Relaxed structures: NbWCr2N2

In NbWCr2N2, every Nb atom was replaced by V, Mo or Ta. Each began in the structure of NbWCr2N2, and the atoms and the lattice relaxed within its symmetry.

VWCr2N2 (P4mm), held on the lattice of NbWCr2N2, relaxed in PBE (VASP) (doubtful):
{"group": "P4mm", "cell": {"a": 2.999, "c": 7.332}, "sites": [["Cr", "1a", 0, 0, 0.4031], ["Cr", "1b", 0.5, 0.5, 0.5911], ["N", "1a", 0, 0, 0.1355], ["N", "1b", 0.5, 0.5, 0.8672], ["V", "1b", 0.5, 0.5, 0.1755], ["W", "1a", 0, 0, 0.8277]]}
